Orthorhombic KHfBr2Cl from first principles

This crystal was derived from KTiCl3 (P63/mmc) by replacing Ti by Hf, then replacing 66.7% of the Cl by Br in an ordered pattern.

Method
VASP relaxed the cell in r2SCAN, with PBE PAW potentials (Cl, K_sv, Br, Hf_pv), a 450 eV cutoff, Gaussian smearing of 0.1 eV. A copy was also relaxed with PBEsol (VASP).

Computing times, on virtual CPUs of a shared AMD EPYC server
Method | k-points | One run
r2SCAN (VASP) | 5×5×6 | not given
r2SCAN (GPAW) | 5×5×6 | 17 min on 8 CPUs
PBEsol (VASP) | 5×5×6 | not given
MS-B86bl (VASP) | 5×5×6 | not given
SCAN (VASP) | 5×5×6 | not given
One run is the wall time to compute the 10-atom cell from scratch, at fixed geometry with those k-points, plus any analysis of its bands, orbitals and charges, which differs between methods.

A machine-learned potential finds that this structure, once disturbed, distorts and gains at least 14 meV per atom. The formation energy's elemental references include the Br2 molecule. The density of states is a broadened average over interpolated bands, and can be 20% or more from the value at the Fermi level itself.

Properties
Property | Method and value
Formation energy (eV/atom) | r2SCAN gives −1.582, PBEsol gives −1.435
Volume per atom (Å³) | r2SCAN gives 28.79, PBEsol gives 27.87
Density of states within 0.4 eV of E_F (states/eV per atom) | r2SCAN gives 0.36, PBEsol gives 0.36

It has no band gap in r2SCAN, and the states at the Fermi level are mainly Hf d. The hybrid HSE06 in the program VASP has no result, as it failed a test of convergence.

Stability
At 0 K, the machine-learned potential MACE-MPA-0 finds it unstable, with imaginary vibration at the zone centre (down to 41i cm⁻¹).

Structure
The crystal is orthorhombic (Cmcm). Its primitive cell in JSON:
{"lattice_angstrom": [[7.6859, 0.2016, 0.0], [-3.6683, 6.757, 0.0], [0.0, 0.0, 5.4659]], "species": ["Br", "Br", "Br", "Br", "Cl", "Cl", "K", "K", "Hf", "Hf"], "fractional": [[0.8346, 0.6463, 0.25], [0.1654, 0.3537, 0.75], [0.3537, 0.1654, 0.25], [0.6463, 0.8346, 0.75], [0.1691, 0.8309, 0.75], [0.8309, 0.1691, 0.25], [0.3185, 0.6815, 0.25], [0.6815, 0.3185, 0.75], [0.0, 0.0, 0.0], [0.0, 0.0, 0.5]]}